Trigonal SrAgCuSi from first principles

The starting structure is that of BaCu2Ga (R-3m), with Ba replaced by Sr and half of the Cu replaced by Ag and Ga replaced by Si in one ordered arrangement.

We optimised the atoms and lattice with plane-wave LDA in VASP, keeping the symmetry. For comparison we relaxed it with the machine-learned potential PET-MAD-S 1.6.

Computing times, on virtual CPUs of a shared server
Method | k-points | One run
LDA (VASP) | 12×12×12 | 4.1 min on 1 CPU
PET-MAD-S 1.6 | n/a | under 1 s on 1 CPU
One run is the wall time to compute the 4-atom cell from scratch, at fixed geometry with those k-points, plus any analysis of its bands, orbitals and charges, which differs between methods.

The density of states is a broadened average over interpolated bands, and can be 20% or more from the value at the Fermi level itself. The Fermi velocity is from interpolated bands, which at times puts it 10 to 20% too low.

Formation energy (eV/atom): LDA gives −0.251, PET-MAD-S 1.6 gives −0.227
Volume per atom (Å³): LDA gives 20.20, PET-MAD-S 1.6 gives 21.43
Bulk modulus (GPa): PET-MAD-S 1.6 gives 58
Density of states at E_F (states/eV per atom): LDA gives 0.34
Mean Fermi velocity (10⁵ m/s): LDA gives 7.2

It has no band gap in LDA.

At 0 K, PET-MAD-S 1.6 finds no imaginary vibration in a supercell of 32 atoms.

Trigonal, R3m (No. 160, hexagonal axes), with a = 4.215 Å, c = 15.757 Å
Si 3a (0, 0, 0.4839)
Cu 3a (0, 0, 0.8091)
Sr 3a (0, 0, 0.0040)
Ag 3a (0, 0, 0.2029)